Relaxed structures: Au2S3

Films of Au2S3 with (010) faces were cut to different thicknesses. Each has the bulk's composition, and bare surfaces. The in-plane lattice was held at the bulk's, and all atoms relaxed.

Au2S3 (Fdd2), relaxed in PBEsol (GPAW) (doubtful):
{"group": "Fdd2", "cell": {"a": 11.51, "b": 14.19, "c": 4.998}, "sites": [["Au", "16b", 0.1165, 0.2043, 0.4995], ["S", "8a", 0, 0, 0.5839], ["S", "16b", 0.0015, 0.1651, 0.1121]]}

The (010) surface of Au2S3 (Fdd2), 3.5 Å film, relaxed in PBEsol (GPAW):
5
Lattice="4.9968 0 0 -2.4984 5.7552 0 0 0 15.3927" pbc="T T F"
S 2.537 4.512 6.645
Au 1.371 2.554 7.347
S 3.712 0 7.696
Au -1.127 3.201 8.045
S 0.038 1.243 8.748

The (010) surface of Au2S3 (Fdd2), 7.1 Å film, relaxed in PBEsol (GPAW) (doubtful):
10
Lattice="4.9968 0 0 -2.4984 5.7552 0 0 0 18.923" pbc="T T F"
S 2.083 3.35 6.148
Au 3.724 1.649 6.847
S 2.565 5.425 6.808
Au 1.215 4.134 8.245
S -0.557 2.708 8.916
S 0.693 5.585 10.007
Au -0.034 1.256 10.678
S 1.315 2.547 12.115
Au -0.024 4.527 12.076
S 0.834 0.472 12.775

The (010) surface of Au2S3 (Fdd2), 10.6 Å film, relaxed in PBEsol (GPAW) (doubtful):
15
Lattice="4.9968 0 0 -2.4984 5.7552 0 0 0 22.4534" pbc="T T F"
S 2.005 3.626 6.128
Au 3.621 1.947 6.807
S 2.473 5.713 6.788
Au 1.159 4.382 8.232
S -0.529 2.849 8.895
S 3.158 0.072 10.025
Au 0.132 1.343 10.588
S 1.798 2.878 11.227
Au 0.132 4.413 11.865
S -1.839 5.683 12.428
S -0.529 2.906 13.558
Au 1.159 1.373 14.221
Au -1.376 3.808 15.646
S 2.473 0.042 15.665
S 2.005 2.129 16.326
